Relaxed structures: NbTi2SSe5

Biaxial strain was applied to NbTi2SSe5 in the (0001) plane. Positive strain is tensile. The atoms and the rest of the lattice relaxed, so that the only stress is the imposed one.

NbTi2SSe5 (P3m1), relaxed in rev-vdW-DF2 (Quantum ESPRESSO):
{"group": "P3m1", "cell": {"a": 3.477, "c": 18.195}, "sites": [["Nb", "1a", 0, 0, 0.3299], ["S", "1b", "1/3", "2/3", 0.0805], ["Se", "1b", "1/3", "2/3", 0.4215], ["Se", "1b", "1/3", "2/3", 0.7543], ["Se", "1c", "2/3", "1/3", 0.238], ["Se", "1c", "2/3", "1/3", 0.5824], ["Se", "1c", "2/3", "1/3", 0.9181], ["Ti", "1a", 0, 0, 0.0064], ["Ti", "1a", 0, 0, 0.6687]]}

NbTi2SSe5 (P3m1), +1% biaxial strain in the (0001) plane, relaxed in r2SCAN+rVV10 (VASP):
{"group": "P3m1", "cell": {"a": 3.54, "c": 18.154}, "sites": [["Nb", "1a", 0, 0, 0.3299], ["S", "1b", "1/3", "2/3", 0.0787], ["Se", "1b", "1/3", "2/3", 0.4193], ["Se", "1b", "1/3", "2/3", 0.7525], ["Se", "1c", "2/3", "1/3", 0.2404], ["Se", "1c", "2/3", "1/3", 0.5843], ["Se", "1c", "2/3", "1/3", 0.9202], ["Ti", "1a", 0, 0, 0.0062], ["Ti", "1a", 0, 0, 0.6687]]}

NbTi2SSe5 (P3m1), +1% biaxial strain in the (0001) plane, relaxed in rev-vdW-DF2 (Quantum ESPRESSO):
{"group": "P3m1", "cell": {"a": 3.512, "c": 18.085}, "sites": [["Nb", "1a", 0, 0, 0.33], ["S", "1b", "1/3", "2/3", 0.0801], ["Se", "1b", "1/3", "2/3", 0.4213], ["Se", "1b", "1/3", "2/3", 0.7541], ["Se", "1c", "2/3", "1/3", 0.2384], ["Se", "1c", "2/3", "1/3", 0.5827], ["Se", "1c", "2/3", "1/3", 0.9183], ["Ti", "1a", 0, 0, 0.0064], ["Ti", "1a", 0, 0, 0.6687]]}

NbTi2SSe5 (P3m1), +2% biaxial strain in the (0001) plane, relaxed in r2SCAN+rVV10 (VASP):
{"group": "P3m1", "cell": {"a": 3.575, "c": 18.053}, "sites": [["Nb", "1a", 0, 0, 0.33], ["S", "1b", "1/3", "2/3", 0.0781], ["Se", "1b", "1/3", "2/3", 0.4191], ["Se", "1b", "1/3", "2/3", 0.7523], ["Se", "1c", "2/3", "1/3", 0.2407], ["Se", "1c", "2/3", "1/3", 0.5848], ["Se", "1c", "2/3", "1/3", 0.9203], ["Ti", "1a", 0, 0, 0.0061], ["Ti", "1a", 0, 0, 0.6688]]}

NbTi2SSe5 (P3m1), +2% biaxial strain in the (0001) plane, relaxed in rev-vdW-DF2 (Quantum ESPRESSO):
{"group": "P3m1", "cell": {"a": 3.547, "c": 17.964}, "sites": [["Nb", "1a", 0, 0, 0.33], ["S", "1b", "1/3", "2/3", 0.0796], ["Se", "1b", "1/3", "2/3", 0.421], ["Se", "1b", "1/3", "2/3", 0.754], ["Se", "1c", "2/3", "1/3", 0.2386], ["Se", "1c", "2/3", "1/3", 0.5831], ["Se", "1c", "2/3", "1/3", 0.9185], ["Ti", "1a", 0, 0, 0.0063], ["Ti", "1a", 0, 0, 0.6689]]}

NbTi2SSe5 (P3m1), +3% biaxial strain in the (0001) plane, relaxed in r2SCAN+rVV10 (VASP):
{"group": "P3m1", "cell": {"a": 3.61, "c": 17.948}, "sites": [["Nb", "1a", 0, 0, 0.3301], ["S", "1b", "1/3", "2/3", 0.0774], ["Se", "1b", "1/3", "2/3", 0.4189], ["Se", "1b", "1/3", "2/3", 0.752], ["Se", "1c", "2/3", "1/3", 0.2412], ["Se", "1c", "2/3", "1/3", 0.5852], ["Se", "1c", "2/3", "1/3", 0.9203], ["Ti", "1a", 0, 0, 0.0059], ["Ti", "1a", 0, 0, 0.6689]]}

NbTi2SSe5 (P3m1), +3% biaxial strain in the (0001) plane, relaxed in rev-vdW-DF2 (Quantum ESPRESSO):
{"group": "P3m1", "cell": {"a": 3.582, "c": 17.843}, "sites": [["Nb", "1a", 0, 0, 0.33], ["S", "1b", "1/3", "2/3", 0.079], ["Se", "1b", "1/3", "2/3", 0.4209], ["Se", "1b", "1/3", "2/3", 0.754], ["Se", "1c", "2/3", "1/3", 0.239], ["Se", "1c", "2/3", "1/3", 0.5834], ["Se", "1c", "2/3", "1/3", 0.9185], ["Ti", "1a", 0, 0, 0.0062], ["Ti", "1a", 0, 0, 0.6691]]}

NbTi2SSe5 (P3m1), +3% biaxial strain in the (0001) plane, other dimensions held, relaxed in r2SCAN+rVV10 (VASP) (doubtful: two programs disagree under rev-vdW-DF2):
{"group": "P3m1", "cell": {"a": 3.61, "c": 18.264}, "sites": [["Nb", "1a", 0, 0, 0.3301], ["S", "1b", "1/3", "2/3", 0.0767], ["Se", "1b", "1/3", "2/3", 0.4175], ["Se", "1b", "1/3", "2/3", 0.7504], ["Se", "1c", "2/3", "1/3", 0.2425], ["Se", "1c", "2/3", "1/3", 0.5861], ["Se", "1c", "2/3", "1/3", 0.9219], ["Ti", "1a", 0, 0, 0.0063], ["Ti", "1a", 0, 0, 0.6685]]}

NbTi2SSe5 (P3m1), +3% biaxial strain in the (0001) plane, other dimensions held, relaxed in rev-vdW-DF2 (Quantum ESPRESSO) (doubtful: two programs disagree under rev-vdW-DF2):
{"group": "P3m1", "cell": {"a": 3.582, "c": 18.182}, "sites": [["Nb", "1a", 0, 0, 0.33], ["S", "1b", "1/3", "2/3", 0.0781], ["Se", "1b", "1/3", "2/3", 0.4193], ["Se", "1b", "1/3", "2/3", 0.7522], ["Se", "1c", "2/3", "1/3", 0.2404], ["Se", "1c", "2/3", "1/3", 0.5844], ["Se", "1c", "2/3", "1/3", 0.9203], ["Ti", "1a", 0, 0, 0.0067], ["Ti", "1a", 0, 0, 0.6686]]}
